Relaxed structures: Ge5SiN8

One point defect at a time was put into Ge5SiN8: N vacancy (next to 4 Ge); O interstitial. The perfect cell has 28 atoms. Its lattice was held, and the atoms relaxed.

A neutral N vacancy (next to 4 Ge) in Ge5SiN8 (R-3m), 28-atom cell, relaxed in PBE (GPAW):
27
Lattice="2.9133 5.0459 0 5.8265 0 0 0 -3.3639 -9.5007" pbc="T T T"
Ge 5.827 0 -8.953
N 5.827 -1.822 -8.339
N 4.249 0.911 -8.339
N 7.404 0.911 -8.339
Ge 2.913 0.012 -7.105
Ge 4.36 2.517 -7.105
Ge 7.293 2.517 -7.105
N 2.913 1.682 -6.068
N 1.583 -0.914 -5.95
N 4.243 -0.914 -5.95
N 5.827 1.828 -5.95
Ge 5.827 0 -5.313
Si 5.827 3.364 -4.737
Ge 2.913 1.682 -4.149
N 2.913 -0.149 -3.588
N 4.499 2.598 -3.588
N 7.154 2.598 -3.588
N 5.827 0 -3.434
Ge 5.827 1.676 -2.365
Ge 4.365 4.208 -2.365
Ge 7.289 4.208 -2.365
N 5.827 3.364 -1.333
N 1.329 0.767 -1.191
N 4.498 0.767 -1.191
N 2.913 3.511 -1.191
Ge 2.913 1.682 -0.417
Si 5.827 0 -0.059

A neutral O interstitial in Ge5SiN8 (R-3m), 28-atom cell, relaxed in PBE (GPAW):
29
Lattice="2.9133 5.0459 0 5.8265 0 0 0 -3.3639 -9.5007" pbc="T T T"
Ge 5.915 0.04 -8.925
N 5.912 -1.793 -8.353
N 4.329 0.965 -8.36
N 7.482 0.958 -8.364
N 3.006 -1.644 -8.226
Ge 1.546 -2.48 -7.153
Ge 4.461 -2.499 -7.188
Ge 3.002 0.056 -7.215
N 1.702 -0.795 -6.091
N 2.968 1.693 -6.114
N 4.374 -0.852 -5.983
N 5.965 1.865 -6.037
Ge 5.946 0.044 -5.373
Si 3.072 -1.578 -4.899
O 4.442 2.776 -4.431
Ge 2.773 1.592 -4.203
N 2.904 -0.215 -3.604
N 7.09 2.615 -3.617
N 5.87 0.001 -3.45
N 4.217 2.412 -3.084
Ge 4.407 -0.822 -2.379
Ge 5.87 1.677 -2.324
Ge 4.395 4.215 -2.281
N 5.896 3.388 -1.299
N 1.405 0.807 -1.196
N 4.55 0.763 -1.147
N 2.926 3.563 -1.126
Ge 2.986 1.72 -0.59
Si 0.032 0.028 0
